Crystal record: AgCoSi2O6 (C2/c)

The starting structure is that of NaFeSi2O6 (C2/c), with Fe replaced by Co, and Na replaced by Ag.

Method
VASP relaxed the atoms and the lattice in PBE+U, with PBE PAW potentials (O, Si, Co, Ag), a 520 eV cutoff, Gaussian smearing of 0.05 eV, U = 3.32 eV on Co d and 4×4×5 k-points along the computed cell's own vectors. r2SCAN was run once at that geometry, with no U, from the same starting spins. The spins are collinear and spin–orbit coupling is left out, so no moment has an orbital part. An atom's moment is the part within a sphere round it, so the atoms' moments needn't add up to the cell's. In a test, such moments on V to Ni lay typically 0.2 to 0.4 μB from measured ordered moments. In a test, a search of spin orders like the one below ended with antiparallel spins for three in four known antiferromagnets, and with parallel ones for seven in eight ferromagnets.

Computing times, on virtual CPUs of a shared server
Method | k-points | Work | Runs | Total CPU time
PBE+U (VASP) | 4×4×5 | 1 cell of 20 atoms, relaxed | 25 | 21 h
r2SCAN (VASP) | 4×4×5 | 1 cell of 20 atoms, fixed geometry | 1 | 4.7 h
A total includes any relaxation, mostly from another method's geometry, and further runs for band edges, spin states, other properties or references, whose cells and meshes can differ.

In a metal, r2SCAN tends to overstate moments. The PBE+U formation energy is against the pure elements, each relaxed by the same method but with no U on Co. It includes the fitted corrections of Wang et al. (2021) that the Materials Project uses: −0.687 eV for each O and −1.638 eV for each Co. In a test on known compounds, such values lay typically 0.05 eV per atom from measured enthalpies, and over 0.18 in one case of ten. It doesn't show whether the crystal is stable against other compounds.

Structure
The crystal is monoclinic, C2/c (No. 15), with a = 10.077 Å, b = 9.202 Å, c = 5.403 Å, β = 110.5°. These and the sites are of the conventional cell, and the computed one has 20 atoms.

Element | Site | Position | Spin moment in PBE+U (μB) | Spin moment in r2SCAN (μB)
O | 8f | 0.1220, 0.0785, 0.6396 | −0.02 | 0.14
O | 8f | 0.1310, 0.2557, 0.1591 | −0.10 | 0.15
O | 8f | 0.3543, 0.0123, 0.5328 | −0.03 | 0.03
Si | 8f | 0.2044, 0.4152, 0.2442 | 0.01 | 0.00
Co | 4e | 0, 0.0956, 1/4 | 2.74 | 2.86
Ag | 4e | 0, 0.7276, 1/4 | −0.41 | 0.38

Results
Net spin moment of the 20-atom cell: PBE+U gives 4.02 μB, r2SCAN gives 8.00 μB
Formation energy: PBE+U gives −2.245 eV/atom
Volume: PBE+U gives 11.73 Å³ per atom

In PBE+U the state given has antiparallel spins that don't cancel, and no gap or one of under 0.1 eV. Its spins started with sizes of 0.6 μB on Co. The crystal was first relaxed from a start with parallel spins, and one other pattern of signs was then tried at that geometry. The first state is the one given. The other had antiparallel spins that cancel, and lay 1116 meV per atom of Co above it. An order that wasn't tried may lie lower. The relaxation kept the symmetry of the atoms and their starting spins. Any distortions of under 0.02 Å were then averaged out. r2SCAN reached another spin state than PBE+U did.